Relaxed structures: Mo2S3Te

In Mo2S3Te, every Mo atom was replaced by Ti, V, W or Re. Each began in the structure of Mo2S3Te, and the atoms and the lattice relaxed within its symmetry.

Ti2S3Te (P3m1), relaxed in rev-vdW-DF2 (VASP):
{"group": "P3m1", "cell": {"a": 3.407, "c": 25.021}, "sites": [["S", "1a", 0, 0, 0.3176], ["S", "1a", 0, 0, 0.4363], ["S", "1a", 0, 0, 0.9354], ["S", "1c", "2/3", "1/3", 0.1999], ["S", "1c", "2/3", "1/3", 0.5541], ["S", "1c", "2/3", "1/3", 0.673], ["Te", "1a", 0, 0, 0.8005], ["Te", "1c", "2/3", "1/3", 0.0658], ["Ti", "1a", 0, 0, 0.1463], ["Ti", "1a", 0, 0, 0.6129], ["Ti", "1c", "2/3", "1/3", 0.3772], ["Ti", "1c", "2/3", "1/3", 0.881]]}

V2S3Te (P3m1), spin-polarized, relaxed in rev-vdW-DF2 (VASP):
{"group": "P3m1", "cell": {"a": 3.264, "c": 24.629}, "sites": [["S", "1a", 0, 0, 0.3179], ["S", "1a", 0, 0, 0.4362], ["S", "1a", 0, 0, 0.9357], ["S", "1c", "2/3", "1/3", 0.198], ["S", "1c", "2/3", "1/3", 0.5556], ["S", "1c", "2/3", "1/3", 0.6737], ["Te", "1a", 0, 0, 0.8023], ["Te", "1c", "2/3", "1/3", 0.0648], ["V", "1a", 0, 0, 0.1433], ["V", "1a", 0, 0, 0.6143], ["V", "1c", "2/3", "1/3", 0.3774], ["V", "1c", "2/3", "1/3", 0.8808]]}

Ti2S3Te (P3m1), held on the lattice of Mo2S3Te, spin-polarized, relaxed in rev-vdW-DF2 (VASP):
{"group": "P3m1", "cell": {"a": 3.258, "c": 25.454}, "sites": [["S", "1a", 0, 0, 0.3174], ["S", "1a", 0, 0, 0.4369], ["S", "1a", 0, 0, 0.9379], ["S", "1c", "2/3", "1/3", 0.2024], ["S", "1c", "2/3", "1/3", 0.5539], ["S", "1c", "2/3", "1/3", 0.6735], ["Te", "1a", 0, 0, 0.7969], ["Te", "1c", "2/3", "1/3", 0.0623], ["Ti", "1a", 0, 0, 0.1467], ["Ti", "1a", 0, 0, 0.613], ["Ti", "1c", "2/3", "1/3", 0.3774], ["Ti", "1c", "2/3", "1/3", 0.8817]]}
